Relaxed structures: VH4O2Cl2

In VH4O2Cl2, one Cl atom in 10 was replaced by S or Br. All runs used one cell of 45 atoms, in which the atoms and the lattice relaxed.

S substituting for Cl in VH4O2Cl2 (C2/m), 1 in 10, spin-polarized, not the ground state, relaxed in r2SCAN:
45
Lattice="2.2708 -4.345 7.2075 2.2708 4.345 7.2075 -7.9525 0 3.3054" pbc="T T T"
Cl -2.034 0 1.498
V -7.9 0 3.378
V -0.565 0 3.483
Cl -2.681 0 5.019
S -6.697 0 5.38
Cl 0.695 0 5.585
H -5.543 -1.628 6.375
H -5.543 1.628 6.375
H -1.855 -2.678 6.492
H -1.855 2.678 6.492
H 1.763 -1.702 6.557
H 1.763 1.702 6.557
O -5.03 -2.234 6.954
O -5.03 2.234 6.954
O -1.311 -2.106 7.058
V -1.329 0 7.077
O -1.311 2.106 7.058
O 2.238 -2.251 7.201
O 2.238 2.251 7.201
H -4.481 -1.672 7.524
H -4.481 1.672 7.524
H -0.847 -2.681 7.69
H -0.847 2.681 7.69
Cl -3.357 0 8.549
Cl 0.025 0 9.163
H -2.574 -2.68 10.081
H -2.574 2.68 10.081
H 1.062 -1.719 10.183
H 1.062 1.719 10.183
O -1.993 -2.107 10.607
V -2.025 0 10.627
O -1.993 2.107 10.607
O 1.501 -2.283 10.843
O 1.501 2.283 10.843
H -5.185 -1.66 11.067
H -5.185 1.66 11.067
H -1.547 -2.676 11.257
H -1.547 2.676 11.257
H 2.086 -1.71 11.369
H 2.086 1.71 11.369
Cl -4.076 0 12.075
Cl 3.193 0 12.365
Cl -0.708 0 12.72
V -2.753 0 14.167
Cl -1.401 0 16.246

S substituting for Cl in VH4O2Cl2 (C2/m), 1 in 10, spin-polarized, not the ground state, relaxed in PBEsol:
45
Lattice="2.154 -4.2595 7.0403 2.154 4.2595 7.0403 -8.0858 0 3.3996" pbc="T T T"
Cl -2.033 0 1.44
V -0.639 0 3.45
V -8.029 0 3.481
Cl -2.781 0 4.931
S -6.879 0 5.486
Cl 0.53 0 5.558
H -2.039 -2.65 6.402
H -5.768 -1.561 6.36
H 1.623 -1.625 6.43
H -5.768 1.561 6.36
H 1.623 1.625 6.43
H -2.039 2.65 6.402
O -5.208 -2.186 6.919
O -5.208 2.186 6.919
O -1.465 -2.071 6.959
V -1.479 0 6.974
O -1.465 2.071 6.959
O 2.124 -2.192 7.064
O 2.124 2.192 7.064
H -4.632 -1.616 7.48
H -4.632 1.616 7.48
H -0.956 -2.658 7.571
H -0.956 2.658 7.571
Cl -3.488 0 8.393
Cl -0.214 0 9.064
H -2.828 -2.65 9.94
H -2.828 2.65 9.94
H 0.842 -1.653 9.974
H 0.842 1.653 9.974
O -2.205 -2.072 10.443
O -2.205 2.072 10.443
V -2.243 0 10.475
O 1.312 -2.219 10.635
O 1.312 2.219 10.635
H -5.385 -1.602 11.007
H -5.385 1.602 11.007
H -1.734 -2.652 11.091
H 1.93 -1.63 11.135
H 1.93 1.63 11.135
H -1.734 2.652 11.091
Cl -4.261 0 11.869
Cl 3.039 0 12.01
Cl -1.019 0 12.579
V -3.049 0 13.976
Cl -1.789 0 16.062

S substituting for Cl in VH4O2Cl2 (C2/m), 1 in 10, spin-polarized, not the ground state, relaxed in HSE06 (doubtful: it relaxed to a cell whose proportions differ from the given one's by over 8%):
45
Lattice="2.2131 -4.3194 7.1041 2.2131 4.3194 7.1041 -8.7089 0 3.5599" pbc="T T T"
V 0.003 0 0.055
Cl -2.122 0 1.472
V -0.713 0 3.472
Cl -2.912 0 4.941
Cl 0.424 0 5.629
S -7.574 0 5.768
H 1.671 -1.651 6.517
H 1.671 1.651 6.517
H -2.265 -2.681 6.579
H -6.279 -1.595 6.634
H -6.279 1.595 6.634
H -2.265 2.681 6.579
O -1.628 -2.113 7.04
O -1.628 2.113 7.04
O -5.673 -2.201 7.107
O 2.15 -2.204 7.148
V -1.659 0 7.079
O -5.673 2.201 7.107
O 2.15 2.204 7.148
H -5.059 -1.647 7.608
H -5.059 1.647 7.608
H -1.132 -2.673 7.653
H -1.132 2.673 7.653
Cl -3.744 0 8.472
Cl -0.4 0 9.252
H 0.766 -1.735 10.134
H 0.766 1.735 10.134
H -3.153 -2.68 10.155
H -3.153 2.68 10.155
O -2.502 -2.117 10.601
V -2.529 0 10.643
O -2.502 2.117 10.601
O 1.27 -2.292 10.751
O 1.27 2.292 10.751
H -1.991 -2.685 11.196
H 1.884 -1.713 11.236
H -5.933 -1.635 11.179
H -5.933 1.635 11.179
H 1.884 1.713 11.236
H -1.991 2.685 11.196
Cl -4.646 0 12.008
Cl 3.134 0 12.045
Cl -1.335 0 12.838
V -3.463 0 14.209
Cl -2.222 0 16.38

Br substituting for Cl in VH4O2Cl2 (C2/m), 1 in 10, spin-polarized, not the ground state, relaxed in r2SCAN:
45
Lattice="2.263 -4.4071 7.2746 2.263 4.4071 7.2746 -7.9773 0 3.357" pbc="T T T"
Cl -2.036 0 1.465
V -0.752 0 3.6
Cl -2.763 0 5.094
Br -6.548 0 5.454
Cl 0.607 0 5.68
H -5.451 -1.714 6.499
H -5.451 1.714 6.499
H -1.901 -2.692 6.568
H -1.901 2.692 6.568
H 1.725 -1.701 6.653
H 1.725 1.701 6.653
O -4.953 -2.307 7.087
O -4.953 2.307 7.087
O 2.248 -2.286 7.226
O -1.414 -2.116 7.182
V -1.405 0 7.174
O -1.414 2.116 7.182
O 2.248 2.286 7.226
H -4.445 -1.745 7.696
H -4.445 1.745 7.696
H -0.891 -2.694 7.761
H -0.891 2.694 7.761
Cl -3.417 0 8.678
Cl -0.031 0 9.24
H -2.568 -2.692 10.154
H -2.568 2.692 10.154
H 1.01 -1.718 10.27
H 1.01 1.718 10.27
O -2.026 -2.117 10.717
V -2.05 0 10.745
O -2.026 2.117 10.717
O 1.491 -2.291 10.889
O 1.491 2.291 10.889
H -5.217 -1.717 11.179
H -5.217 1.717 11.179
H -1.556 -2.693 11.343
H -1.556 2.693 11.343
H 2.052 -1.713 11.433
H 2.052 1.713 11.433
Cl -4.077 0 12.226
Cl 3.181 0 12.401
Cl -0.702 0 12.829
V -2.725 0 14.321
V 4.496 0 14.491
Cl -1.412 0 16.421

Br substituting for Cl in VH4O2Cl2 (C2/m), 1 in 10, spin-polarized, not the ground state, relaxed in PBEsol:
45
Lattice="2.1411 -4.3183 7.1027 2.1411 4.3183 7.1027 -8.1515 0 3.4656" pbc="T T T"
Cl -2.022 0 1.402
V -0.848 0 3.557
Cl -2.849 0 4.995
Br -6.835 0 5.583
Cl 0.419 0 5.652
H -2.108 -2.671 6.492
H -5.69 -1.655 6.484
H 1.559 -1.629 6.509
H 1.559 1.629 6.509
H -5.69 1.655 6.484
H -2.108 2.671 6.492
O -5.131 -2.25 7.041
O -5.131 2.25 7.041
O -1.594 -2.086 7.101
V -1.582 0 7.086
O -1.594 2.086 7.101
H -1.021 -2.673 7.65
H -4.612 -1.672 7.652
H -4.612 1.672 7.652
H -1.021 2.673 7.65
Cl -3.578 0 8.532
Cl -0.297 0 9.161
H -2.86 -2.671 10.031
H -2.86 2.671 10.031
H 0.758 -1.648 10.077
H 0.758 1.648 10.077
O -6.017 -2.226 10.512
O -6.017 2.226 10.512
O -2.286 -2.086 10.582
V -2.302 0 10.606
O -2.286 2.086 10.582
O 1.269 -2.232 10.69
O 1.269 2.232 10.69
H -5.464 -1.651 11.094
H -5.464 1.651 11.094
H -1.775 -2.673 11.192
H 1.888 -1.648 11.191
H 1.888 1.648 11.191
H -1.775 2.673 11.192
Cl -4.317 0 12.025
Cl 3.047 0 12.026
Cl -1.035 0 12.692
V -3.043 0 14.126
V 4.254 0 14.142
Cl -1.839 0 16.248

Br substituting for Cl in VH4O2Cl2 (C2/m), 1 in 10, spin-polarized, not the ground state, relaxed in HSE06 (doubtful: it relaxed to a cell whose proportions differ from the given one's by over 8%):
45
Lattice="2.2011 -4.3846 7.1571 2.2011 4.3846 7.1571 -8.7872 0 3.6227" pbc="T T T"
Cl -2.106 0 1.385
V -0.944 0 3.612
Cl -3.032 0 5.021
Br -7.48 0 5.819
Cl 0.303 0 5.782
H -2.338 -2.696 6.646
H 1.595 -1.675 6.61
H 1.595 1.675 6.61
H -2.338 2.696 6.646
H -6.196 -1.698 6.687
H -6.196 1.698 6.687
O -5.616 -2.28 7.2
O -1.79 -2.122 7.202
V -1.783 0 7.191
O -1.79 2.122 7.202
O -5.616 2.28 7.2
H -1.2 -2.695 7.712
H -1.2 2.695 7.712
H -5.062 -1.715 7.758
H -5.062 1.715 7.758
Cl -3.868 0 8.61
Cl -0.524 0 9.348
H -3.203 -2.694 10.241
H 0.693 -1.687 10.236
H 0.693 1.687 10.236
H -3.203 2.694 10.241
O -6.593 -2.257 10.722
O -2.607 -2.122 10.748
O -2.607 2.122 10.748
O -6.593 2.257 10.722
O 1.247 -2.262 10.786
V -2.618 0 10.766
O 1.247 2.262 10.786
H -2.063 -2.697 11.306
H -6.017 -1.694 11.258
H 1.872 -1.693 11.255
H -6.017 1.694 11.258
H 1.872 1.693 11.255
H -2.063 2.697 11.306
Cl 3.183 0 12.069
Cl -4.714 0 12.165
Cl -1.365 0 12.927
V -3.461 0 14.339
V 4.379 0 14.25
Cl -2.269 0 16.53
